Relaxed structures: CoPtNi

In CoPtNi, every Ni atom was replaced by Al, Fe, Cu or Pd. Each began in the structure of CoPtNi, and the atoms and the lattice relaxed within its symmetry.

CoPtAl (P3m1), held on the lattice of CoPtNi, relaxed in PBEsol (VASP):
{"group": "P3m1", "cell": {"a": 2.618, "c": 6.21}, "sites": [["Al", "1b", "1/3", "2/3", 0.016], ["Co", "1a", 0, 0, 0.3134], ["Pt", "1c", "2/3", "1/3", 0.6705]]}
